Relaxed structures: ZnS

In ZnS, one Zn atom in 18 (site 2 of 3) was replaced by Ge, Se or Sb. All runs used one cell of 36 atoms, in which the atoms and the lattice relaxed.

ZnS (P63mc), relaxed in CAM-B3LYP:
{"group": "P6_3mc", "cell": {"a": 3.839, "c": 18.835}, "sites": [["S", "2a", 0, 0, 0.1252], ["S", "2b", "1/3", "2/3", 0.4582], ["S", "2b", "1/3", "2/3", 0.7917], ["Zn", "2a", 0, 0, 0.0001], ["Zn", "2b", "1/3", "2/3", 0.3333], ["Zn", "2b", "1/3", "2/3", 0.6669]]}

Ge substituting for Zn (site 2 of 3) in ZnS (P63mc), 1 in 18, relaxed in HSE06:
{"group": "P31m", "cell": {"a": 6.679, "c": 18.971}, "sites": [["Ge", "1a", 0, 0, 0.1669], ["S", "1a", 0, 0, 0.3053], ["S", "1a", 0, 0, 0.9582], ["S", "2b", "1/3", "2/3", 0.2923], ["S", "2b", "1/3", "2/3", 0.954], ["S", "3c", 0, 0.332, 0.7908], ["S", "3c", 0, 0.3361, 0.4613], ["S", "3c", 0, 0.6401, 0.1196], ["S", "3c", 0, 0.6666, 0.6263], ["Zn", "1a", 0, 0, 0.8333], ["Zn", "2b", "1/3", "2/3", 0.1675], ["Zn", "2b", "1/3", "2/3", 0.8304], ["Zn", "3c", 0, 0.3327, 0.6668], ["Zn", "3c", 0, 0.338, 0.3373], ["Zn", "3c", 0, 0.6616, 0.996], ["Zn", "3c", 0, 0.6682, 0.5021]]}

Ge substituting for Zn (site 2 of 3) in ZnS (P63mc), 1 in 18, relaxed in PBEsol:
{"group": "P31m", "cell": {"a": 6.593, "c": 18.737}, "sites": [["Ge", "1a", 0, 0, 0.833], ["S", "1a", 0, 0, 0.0417], ["S", "1a", 0, 0, 0.6945], ["S", "2b", "1/3", "2/3", 0.0462], ["S", "2b", "1/3", "2/3", 0.7076], ["S", "3c", 0, 0.3334, 0.3738], ["S", "3c", 0, 0.3615, 0.8806], ["S", "3c", 0, 0.6638, 0.5388], ["S", "3c", 0, 0.6681, 0.2092], ["Zn", "1a", 0, 0, 0.1665], ["Zn", "2b", "1/3", "2/3", 0.1697], ["Zn", "2b", "1/3", "2/3", 0.8321], ["Zn", "3c", 0, 0.3316, 0.4979], ["Zn", "3c", 0, 0.3386, 0.0041], ["Zn", "3c", 0, 0.6616, 0.6627], ["Zn", "3c", 0, 0.6673, 0.3331]]}

Ge substituting for Zn (site 2 of 3) in ZnS (P63mc), 1 in 18, relaxed in r2SCAN:
{"group": "P31m", "cell": {"a": 6.633, "c": 18.862}, "sites": [["Ge", "1a", 0, 0, 0.8327], ["S", "1a", 0, 0, 0.0419], ["S", "1a", 0, 0, 0.6937], ["S", "2b", "1/3", "2/3", 0.0462], ["S", "2b", "1/3", "2/3", 0.7078], ["S", "3c", 0, 0.3333, 0.3737], ["S", "3c", 0, 0.361, 0.8807], ["S", "3c", 0, 0.6636, 0.5387], ["S", "3c", 0, 0.668, 0.2092], ["Zn", "1a", 0, 0, 0.1666], ["Zn", "2b", "1/3", "2/3", 0.1697], ["Zn", "2b", "1/3", "2/3", 0.8324], ["Zn", "3c", 0, 0.3315, 0.4978], ["Zn", "3c", 0, 0.3385, 0.0042], ["Zn", "3c", 0, 0.6616, 0.6626], ["Zn", "3c", 0, 0.6673, 0.3331]]}

Ge substituting for Zn (site 2 of 3) in ZnS (P63mc), 1 in 18, relaxed in r2SCAN+rVV10:
{"group": "P31m", "cell": {"a": 6.605, "c": 18.796}, "sites": [["Ge", "1a", 0, 0, 0.1675], ["S", "1a", 0, 0, 0.3066], ["S", "1a", 0, 0, 0.9581], ["S", "2b", "1/3", "2/3", 0.2922], ["S", "2b", "1/3", "2/3", 0.9536], ["S", "3c", 0, 0.3318, 0.7907], ["S", "3c", 0, 0.3366, 0.4613], ["S", "3c", 0, 0.6391, 0.1192], ["S", "3c", 0, 0.6667, 0.6263], ["Zn", "1a", 0, 0, 0.8335], ["Zn", "2b", "1/3", "2/3", 0.1677], ["Zn", "2b", "1/3", "2/3", 0.8302], ["Zn", "3c", 0, 0.3327, 0.6669], ["Zn", "3c", 0, 0.3388, 0.3375], ["Zn", "3c", 0, 0.6615, 0.9957], ["Zn", "3c", 0, 0.6687, 0.5022]]}

Ge substituting for Zn (site 2 of 3) in ZnS (P63mc), 1 in 18, relaxed in CAM-B3LYP:
{"group": "P31m", "cell": {"a": 6.686, "c": 19.017}, "sites": [["Ge", "1a", 0, 0, 0.8328], ["S", "1a", 0, 0, 0.0421], ["S", "1a", 0, 0, 0.6934], ["S", "2b", "1/3", "2/3", 0.0462], ["S", "2b", "1/3", "2/3", 0.7077], ["S", "3c", 0, 0.3333, 0.3737], ["S", "3c", 0, 0.3603, 0.8807], ["S", "3c", 0, 0.6636, 0.5385], ["S", "3c", 0, 0.6678, 0.2093], ["Zn", "1a", 0, 0, 0.1669], ["Zn", "2b", "1/3", "2/3", 0.1697], ["Zn", "2b", "1/3", "2/3", 0.8327], ["Zn", "3c", 0, 0.3318, 0.4978], ["Zn", "3c", 0, 0.3385, 0.0043], ["Zn", "3c", 0, 0.6621, 0.6625], ["Zn", "3c", 0, 0.6672, 0.3331]]}

Se substituting for Zn (site 2 of 3) in ZnS (P63mc), 1 in 18, relaxed in HSE06:
36
Lattice="5.7355 3.3648 0.0117 5.7355 -3.3648 -0.0117 0 -0.0672 -18.9842" pbc="T T T"
S 3.703 0.095 -16.716
S 7.748 0.095 -16.716
S 5.725 3.24 -16.698
Zn 1.829 -1.102 -15.815
Zn 9.621 -1.102 -15.815
Se 5.725 -0.417 -15.569
S 1.908 -1.156 -13.443
S 9.542 -1.156 -13.443
S 5.725 -1.15 -13.126
Zn 1.947 1.039 -12.584
Zn 9.504 1.039 -12.584
Zn 5.725 1.132 -12.561
S 1.916 1.071 -10.227
S 5.725 1.106 -10.208
S 9.534 1.071 -10.227
Zn 3.821 -0.062 -9.451
Zn 7.629 -0.062 -9.451
Zn 5.725 3.323 -9.432
S 3.814 -0.078 -7.096
S 7.636 -0.078 -7.096
S 5.725 3.29 -7.079
Zn 1.901 1.056 -6.319
Zn 5.725 1.053 -6.32
Zn 9.549 1.056 -6.319
S 1.898 1.058 -3.969
S 5.725 1.05 -3.966
S 9.552 1.058 -3.969
Zn 5.725 -1.18 -3.182
Zn 3.814 2.19 -3.203
Zn 7.637 2.19 -3.203
S 3.808 2.182 -0.855
S 7.643 2.182 -0.855
S 5.725 -1.207 -0.823
Zn 3.821 -0.051 -0.119
Zn 7.63 -0.051 -0.119
Zn 5.725 3.253 0.011

Se substituting for Zn (site 2 of 3) in ZnS (P63mc), 1 in 18, relaxed in PBEsol:
36
Lattice="5.6737 3.3173 0.014 5.6737 -3.3173 -0.014 0 -0.08 -18.7275" pbc="T T T"
S 3.621 0.073 -16.492
S 7.707 0.073 -16.492
S 5.664 3.223 -16.464
Zn 9.534 -1.116 -15.614
Zn 7.467 2.201 -15.6
Se 5.664 -0.424 -15.336
S 1.885 -1.154 -13.269
S 9.443 -1.154 -13.269
S 5.664 -1.145 -12.947
Zn 1.936 1.008 -12.422
Zn 9.392 1.008 -12.422
Zn 5.664 1.117 -12.391
S 1.893 1.059 -10.096
S 5.664 1.091 -10.069
S 9.434 1.059 -10.096
Zn 3.779 -0.057 -9.326
Zn 7.548 -0.057 -9.326
Zn 11.337 -0.036 -9.317
S 3.772 -0.072 -7.002
S 7.555 -0.072 -7.002
S 5.664 3.25 -6.982
Zn 1.881 1.045 -6.229
Zn 5.664 1.041 -6.233
Zn 9.447 1.045 -6.229
S 1.877 1.042 -3.912
S 5.664 1.034 -3.912
S 9.451 1.042 -3.912
Zn 3.773 2.154 -3.156
Zn 7.555 2.154 -3.156
Zn 5.664 -1.165 -3.132
S 5.664 -1.204 -0.807
S 3.769 2.137 -0.84
S 7.559 2.137 -0.84
Zn 3.777 -0.068 -0.104
Zn 7.551 -0.068 -0.104
Zn 5.664 3.189 0.011

Se substituting for Zn (site 2 of 3) in ZnS (P63mc), 1 in 18, relaxed in r2SCAN:
36
Lattice="5.7076 3.3406 0.0124 5.7076 -3.3406 -0.0124 0 -0.0711 -18.8549" pbc="T T T"
S 3.651 0.082 -16.604
S 7.744 0.082 -16.604
S 5.697 3.206 -16.589
Zn 1.815 -1.11 -15.713
Zn 9.579 -1.11 -15.713
Se 5.697 -0.424 -15.451
S 1.898 -1.152 -13.353
S 9.497 -1.152 -13.353
S 5.697 -1.147 -13.032
Zn 1.944 1.026 -12.502
Zn 9.451 1.026 -12.502
Zn 5.697 1.128 -12.473
S 1.906 1.067 -10.161
S 9.489 1.067 -10.161
S 5.697 1.1 -10.137
Zn 3.802 -0.057 -9.386
Zn 7.593 -0.057 -9.386
Zn 11.405 -0.036 -9.379
S 3.795 -0.072 -7.048
S 7.6 -0.072 -7.048
S 5.697 3.272 -7.031
Zn 5.697 1.049 -6.275
Zn 1.892 1.053 -6.273
Zn 9.503 1.053 -6.273
S 5.697 1.044 -3.94
S 1.888 1.053 -3.941
S 9.507 1.053 -3.941
Zn 5.697 -1.17 -3.154
Zn 3.795 2.173 -3.182
Zn 7.6 2.173 -3.182
S 3.789 2.162 -0.852
S 7.605 2.162 -0.852
S 5.697 -1.199 -0.812
Zn 3.798 -0.056 -0.11
Zn 7.597 -0.056 -0.11
Zn 5.697 3.223 0.003

Se substituting for Zn (site 2 of 3) in ZnS (P63mc), 1 in 18, relaxed in r2SCAN+rVV10:
36
Lattice="5.6853 3.3265 0.0125 5.6853 -3.3265 -0.0125 0 -0.0718 -18.7803" pbc="T T T"
S 3.632 0.084 -16.539
S 7.718 0.084 -16.539
S 5.675 3.209 -16.519
Zn 1.807 -1.103 -15.65
Zn 9.543 -1.103 -15.65
Se 5.675 -0.422 -15.387
S 1.89 -1.151 -13.302
S 9.46 -1.151 -13.302
S 5.675 -1.146 -12.983
Zn 1.937 1.017 -12.455
Zn 9.413 1.017 -12.455
Zn 5.675 1.121 -12.423
S 1.899 1.061 -10.123
S 5.675 1.095 -10.097
S 9.452 1.061 -10.123
Zn 3.787 -0.058 -9.35
Zn 7.563 -0.058 -9.35
Zn 11.36 -0.036 -9.342
S 3.78 -0.073 -7.021
S 7.571 -0.073 -7.021
S 5.675 3.258 -7.003
Zn 5.675 1.044 -6.25
Zn 1.884 1.047 -6.247
Zn 9.466 1.047 -6.247
S 1.88 1.048 -3.924
S 5.675 1.039 -3.924
S 9.47 1.048 -3.924
Zn 3.78 2.164 -3.169
Zn 7.57 2.164 -3.169
Zn 5.675 -1.164 -3.141
S 5.675 -1.196 -0.809
S 3.776 2.151 -0.847
S 7.575 2.151 -0.847
Zn 3.783 -0.058 -0.107
Zn 7.567 -0.058 -0.107
Zn 5.675 3.21 0.004

Sb substituting for Zn (site 2 of 3) in ZnS (P63mc), 1 in 18, spin-polarized, relaxed in HSE06:
{"group": "P31m", "cell": {"a": 6.698, "c": 19.062}, "sites": [["S", "1a", 0, 0, 0.3049], ["S", "1a", 0, 0, 0.9579], ["S", "2b", "1/3", "2/3", 0.2967], ["S", "2b", "1/3", "2/3", 0.9523], ["S", "3c", 0, 0.3317, 0.7905], ["S", "3c", 0, 0.3362, 0.4633], ["S", "3c", 0, 0.6113, 0.1188], ["S", "3c", 0, 0.6665, 0.6271], ["Sb", "1a", 0, 0, 0.141], ["Zn", "1a", 0, 0, 0.8329], ["Zn", "2b", "1/3", "2/3", 0.1753], ["Zn", "2b", "1/3", "2/3", 0.8287], ["Zn", "3c", 0, 0.3298, 0.3394], ["Zn", "3c", 0, 0.3326, 0.6666], ["Zn", "3c", 0, 0.6578, 0.9945], ["Zn", "3c", 0, 0.6684, 0.503]]}

Sb substituting for Zn (site 2 of 3) in ZnS (P63mc), 1 in 18, spin-polarized, relaxed in PBEsol:
{"group": "P31m", "cell": {"a": 6.613, "c": 18.799}, "sites": [["S", "1a", 0, 0, 0.0413], ["S", "1a", 0, 0, 0.6981], ["S", "2b", "1/3", "2/3", 0.0475], ["S", "2b", "1/3", "2/3", 0.7027], ["S", "3c", 0, 0.3336, 0.3731], ["S", "3c", 0, 0.3938, 0.8811], ["S", "3c", 0, 0.6645, 0.5372], ["S", "3c", 0, 0.6684, 0.2094], ["Sb", "1a", 0, 0, 0.86], ["Zn", "1a", 0, 0, 0.1666], ["Zn", "2b", "1/3", "2/3", 0.1711], ["Zn", "2b", "1/3", "2/3", 0.8241], ["Zn", "3c", 0, 0.3319, 0.4971], ["Zn", "3c", 0, 0.3421, 0.0049], ["Zn", "3c", 0, 0.6675, 0.3332], ["Zn", "3c", 0, 0.6704, 0.6609]]}

Sb substituting for Zn (site 2 of 3) in ZnS (P63mc), 1 in 18, spin-polarized, relaxed in r2SCAN:
{"group": "P31m", "cell": {"a": 6.654, "c": 18.945}, "sites": [["S", "1a", 0, 0, 0.0421], ["S", "1a", 0, 0, 0.6949], ["S", "2b", "1/3", "2/3", 0.0479], ["S", "2b", "1/3", "2/3", 0.7031], ["S", "3c", 0, 0.3334, 0.3729], ["S", "3c", 0, 0.3924, 0.8813], ["S", "3c", 0, 0.6637, 0.5368], ["S", "3c", 0, 0.6683, 0.2096], ["Sb", "1a", 0, 0, 0.8591], ["Zn", "1a", 0, 0, 0.1671], ["Zn", "2b", "1/3", "2/3", 0.1714], ["Zn", "2b", "1/3", "2/3", 0.8244], ["Zn", "3c", 0, 0.3314, 0.497], ["Zn", "3c", 0, 0.3423, 0.0055], ["Zn", "3c", 0, 0.6674, 0.3333], ["Zn", "3c", 0, 0.67, 0.6605]]}

Sb substituting for Zn (site 2 of 3) in ZnS (P63mc), 1 in 18, spin-polarized, relaxed in r2SCAN+rVV10:
{"group": "P31m", "cell": {"a": 6.628, "c": 18.861}, "sites": [["S", "1a", 0, 0, 0.3041], ["S", "1a", 0, 0, 0.9581], ["S", "2b", "1/3", "2/3", 0.297], ["S", "2b", "1/3", "2/3", 0.9522], ["S", "3c", 0, 0.3316, 0.7905], ["S", "3c", 0, 0.3361, 0.4631], ["S", "3c", 0, 0.6062, 0.1187], ["S", "3c", 0, 0.6665, 0.627], ["Sb", "1a", 0, 0, 0.1406], ["Zn", "1a", 0, 0, 0.833], ["Zn", "2b", "1/3", "2/3", 0.1758], ["Zn", "2b", "1/3", "2/3", 0.8286], ["Zn", "3c", 0, 0.3302, 0.3394], ["Zn", "3c", 0, 0.3325, 0.6667], ["Zn", "3c", 0, 0.6578, 0.9947], ["Zn", "3c", 0, 0.6685, 0.503]]}

Sb substituting for Zn (site 2 of 3) in ZnS (P63mc), 1 in 18, spin-polarized, relaxed in CAM-B3LYP:
{"group": "P31m", "cell": {"a": 6.712, "c": 19.088}, "sites": [["S", "1a", 0, 0, 0.3067], ["S", "1a", 0, 0, 0.9581], ["S", "2b", "1/3", "2/3", 0.2961], ["S", "2b", "1/3", "2/3", 0.9523], ["S", "3c", 0, 0.3318, 0.7907], ["S", "3c", 0, 0.3365, 0.4633], ["S", "3c", 0, 0.6117, 0.1187], ["S", "3c", 0, 0.6666, 0.6272], ["Sb", "1a", 0, 0, 0.1414], ["Zn", "1a", 0, 0, 0.8328], ["Zn", "2b", "1/3", "2/3", 0.1744], ["Zn", "2b", "1/3", "2/3", 0.8287], ["Zn", "3c", 0, 0.3304, 0.3394], ["Zn", "3c", 0, 0.3326, 0.6667], ["Zn", "3c", 0, 0.6568, 0.9944], ["Zn", "3c", 0, 0.6684, 0.503]]}
